Relaxed structures: RbPb2I5

Biaxial strain was applied to RbPb2I5 in the (110) plane. Positive strain is tensile. Indices refer to the conventional cell of the ordered crystal (I4/mcm). The atoms and the rest of the lattice relaxed, so that the only stress is the imposed one.

RbPb2I5 (I4/mcm), +0.75% biaxial strain in the (110) plane, relaxed in PBEsol (Quantum ESPRESSO):
{"group": "Fmmm", "cell": {"a": 12.489, "b": 12.623, "c": 15.563}, "sites": [["I", "8e", 0.25, 0.25, 0], ["I", "16m", 0, 0.1533, 0.1355], ["I", "16n", 0.1536, 0, 0.3647], ["Pb", "8g", 0.1608, 0, 0], ["Pb", "8h", 0, 0.1618, 0.5], ["Rb", "8f", 0.25, 0.25, 0.25]]}

RbPb2I5 (I4/mcm), +1.5% biaxial strain in the (110) plane, relaxed in PBEsol (Quantum ESPRESSO):
{"group": "Fmmm", "cell": {"a": 12.455, "b": 12.717, "c": 15.679}, "sites": [["I", "8e", 0.25, 0.25, 0], ["I", "16m", 0, 0.1532, 0.3653], ["I", "16n", 0.1538, 0, 0.1342], ["Pb", "8g", 0.1609, 0, 0.5], ["Pb", "8h", 0, 0.1628, 0], ["Rb", "8f", 0.25, 0.25, 0.25]]}

RbPb2I5 (I4/mcm), +2.25% biaxial strain in the (110) plane, relaxed in PBEsol (Quantum ESPRESSO):
{"group": "Fmmm", "cell": {"a": 12.422, "b": 12.811, "c": 15.795}, "sites": [["I", "8e", 0.25, 0.25, 0], ["I", "16m", 0, 0.1532, 0.1338], ["I", "16n", 0.1541, 0, 0.3669], ["Pb", "8g", 0.1608, 0, 0], ["Pb", "8h", 0, 0.1637, 0.5], ["Rb", "8f", 0.25, 0.25, 0.25]]}

RbPb2I5 (I4/mcm), +2.25% biaxial strain in the (110) plane, other dimensions held, relaxed in PBEsol (Quantum ESPRESSO):
{"group": "Fmmm", "cell": {"a": 12.529, "b": 12.811, "c": 15.795}, "sites": [["I", "8e", 0.25, 0.25, 0], ["I", "16m", 0, 0.153, 0.1333], ["I", "16n", 0.1536, 0, 0.3672], ["Pb", "8g", 0.1621, 0, 0], ["Pb", "8h", 0, 0.1643, 0.5], ["Rb", "8f", 0.25, 0.25, 0.25]]}
